Relaxed structures: Ge2InGaTe5

Biaxial strain was applied to Ge2InGaTe5 in the (0001) plane. Positive strain is tensile. The atoms and the rest of the lattice relaxed, so that the only stress is the imposed one.

Ge2InGaTe5 (P3m1), +0.75% biaxial strain in the (0001) plane, relaxed in rev-vdW-DF2 (VASP):
{"group": "P3m1", "cell": {"a": 4.226, "c": 16.562}, "sites": [["Ga", "1a", 0, 0, 0.3251], ["Ge", "1b", "1/3", "2/3", 0.8993], ["Ge", "1c", "2/3", "1/3", 0.1092], ["In", "1a", 0, 0, 0.6758], ["Te", "1a", 0, 0, 0.0011], ["Te", "1b", "1/3", "2/3", 0.2057], ["Te", "1b", "1/3", "2/3", 0.5821], ["Te", "1c", "2/3", "1/3", 0.4047], ["Te", "1c", "2/3", "1/3", 0.7969]]}

Ge2InGaTe5 (P3m1), +1.5% biaxial strain in the (0001) plane, relaxed in rev-vdW-DF2 (VASP):
{"group": "P3m1", "cell": {"a": 4.258, "c": 16.404}, "sites": [["Ga", "1a", 0, 0, 0.326], ["Ge", "1b", "1/3", "2/3", 0.8991], ["Ge", "1c", "2/3", "1/3", 0.1092], ["In", "1a", 0, 0, 0.6751], ["Te", "1a", 0, 0, 0.0011], ["Te", "1b", "1/3", "2/3", 0.206], ["Te", "1b", "1/3", "2/3", 0.5813], ["Te", "1c", "2/3", "1/3", 0.4056], ["Te", "1c", "2/3", "1/3", 0.7967]]}

Ge2InGaTe5 (P3m1), +2.25% biaxial strain in the (0001) plane, relaxed in rev-vdW-DF2 (VASP):
{"group": "P3m1", "cell": {"a": 4.289, "c": 16.236}, "sites": [["Ga", "1a", 0, 0, 0.3271], ["Ge", "1b", "1/3", "2/3", 0.899], ["Ge", "1c", "2/3", "1/3", 0.1093], ["In", "1a", 0, 0, 0.6743], ["Te", "1a", 0, 0, 0.001], ["Te", "1b", "1/3", "2/3", 0.2062], ["Te", "1b", "1/3", "2/3", 0.5802], ["Te", "1c", "2/3", "1/3", 0.4067], ["Te", "1c", "2/3", "1/3", 0.7963]]}

Ge2InGaTe5 (P3m1), +2.25% biaxial strain in the (0001) plane, other dimensions held, relaxed in rev-vdW-DF2 (VASP):
{"group": "P3m1", "cell": {"a": 4.289, "c": 16.698}, "sites": [["Ga", "1a", 0, 0, 0.3226], ["Ge", "1b", "1/3", "2/3", 0.9003], ["Ge", "1c", "2/3", "1/3", 0.1079], ["In", "1a", 0, 0, 0.6784], ["Te", "1a", 0, 0, 0.001], ["Te", "1b", "1/3", "2/3", 0.2029], ["Te", "1b", "1/3", "2/3", 0.5871], ["Te", "1c", "2/3", "1/3", 0.4003], ["Te", "1c", "2/3", "1/3", 0.7994]]}
